Tetragonal TiHfCN from first principles

The starting structure is that of HfN (Fm-3m), with 1/2 of the N replaced by C and 1/2 of the Hf replaced by Ti in one ordered arrangement.

How was it computed?
Structure relaxed by r2SCAN in the program VASP. Relaxed separately: PBEsol (VASP) and the machine-learned potential PET-OMAD-S.

Computing times, on virtual CPUs of a shared Intel Xeon server
Method | k-points | One run
r2SCAN (VASP) | 12×12×4 | not given
r2SCAN (GPAW) | 12×12×4 | 6.3 min on 8 CPUs
PBEsol (VASP) | 12×12×4 | not given
r2SCAN+rVV10 (VASP) | 12×12×4 | not given
PET-OMAD-S | n/a | under 1 s on 1 CPU
One run is the wall time to compute the 8-atom cell from scratch, at fixed geometry with those k-points, plus any analysis of its bands, orbitals and charges, which differs between methods.

The formation energy's elemental references include diamond-cubic C. The density of states is a broadened average over interpolated bands, and can be 20% or more from the value at the Fermi level itself. The k-mesh alone can make changes of about 3% in the density of states, so its trend here is hardly resolved.

Where are the atoms?
data_TiHfCN
_symmetry_space_group_name_H-M 'P4mm'
_symmetry_Int_Tables_number 99
_cell_length_a 3.149
_cell_length_b 3.149
_cell_length_c 8.886
_cell_angle_alpha 90
_cell_angle_beta 90
_cell_angle_gamma 90
loop_
_atom_site_label
_atom_site_fract_x
_atom_site_fract_y
_atom_site_fract_z
C1 0.5 0.5 0.4929
C2 0.5 0.5 0.0039
N1 0 0 0.7463
N2 0 0 0.2563
Ti1 0 0 0.4873
Ti2 0.5 0.5 0.2578
Hf1 0 0 0.0122
Hf2 0.5 0.5 0.7434

What does the calculation predict?
Property | r2SCAN | PBEsol | PET-OMAD-S
Formation energy (eV/atom) | −1.572 | −1.480 | −1.483
Bulk modulus (GPa) | n/a | 269 | 248
Density of states within 0.4 eV of E_F (states/eV per atom) | 0.25 | 0.27 | n/a
Shear modulus (GPa) | n/a | 200 | 176

What is known of its stability?
At 0 K, PBEsol finds no imaginary vibration at the zone centre.